Crystal record: Pt2GaS3 (Cm)

Pt2GaS3 was built from Ni2GaS3 (Cc) by rearranging the Ni and Ga atoms into a pattern of space group Cm, then replacing Ni by Pt.

Method
r2SCAN: meta-GGA DFT (VASP), gave the structure
HSE06: hybrid DFT (VASP), at the r2SCAN geometry
PBEsol: plane-wave DFT (GPAW), relaxed for itself
MACE-MPA-0: machine-learned potential, relaxed for itself

Computing times, on virtual CPUs of a shared Intel Xeon server
Method | k-points | One run
r2SCAN (VASP) | 6×6×6 | not given
r2SCAN (GPAW) | 6×6×6 | 14 min on 8 CPUs
PBEsol (GPAW) | 6×6×6 | 6 min on 8 CPUs
TM (VASP) | 6×6×6 | not given
HSE06 (VASP) | 6×6×6 | not given
MACE-MPA-0 | n/a | under 1 s on 1 CPU
One run is the wall time to compute the 12-atom cell from scratch, at fixed geometry with those k-points, plus any analysis of its bands, orbitals and charges, which differs between methods. HSE06 (VASP) takes its exact exchange from every second k-point along each axis.

The formation energy's elemental references include the S8 molecule. HSE06 tends to make a metal's bands too wide and its moments too large, so a GGA is often nearer to measurement. The density of states is a broadened average over interpolated bands, and can be 20% or more from the value at the Fermi level itself.

Structure
{"space_group": "Cm (No. 8)", "abc_angstrom": [6.499, 11.234, 6.7], "angles": [90, 109.09, 90], "sites": [["S", "2a", 0.6967, 0, 0.8965], ["S", "4b", 0.218, 0.3061, 0.3751], ["S", "4b", 0.1845, 0.1594, 0.8826], ["S", "2a", 0.3297, 0, 0.4273], ["Pt", "2a", 0.0697, 0, 0.1102], ["Pt", "4b", 0.0744, 0.1321, 0.4602], ["Ga", "4b", 0.0651, 0.3306, 0.0085], ["Pt", "2a", 0.6808, 0, 0.4523]]}

Stability
At 0 K, MACE-MPA-0 finds no imaginary vibration at the zone centre.

Properties
Property | r2SCAN | HSE06 | PBEsol | MACE-MPA-0
Formation energy (eV/atom) | −0.428 | n/a | −0.376 | −0.371
Volume per atom (Å³) | 19.26 | n/a | 18.80 | 18.92
Bulk modulus (GPa) | n/a | n/a | n/a | 103
Density of states within 0.4 eV of E_F (states/eV per atom) | 0.31 | 0.19 | 0.32 | n/a

It has no band gap in r2SCAN, and the states at the Fermi level are mainly Pt d. It has none in HSE06 either.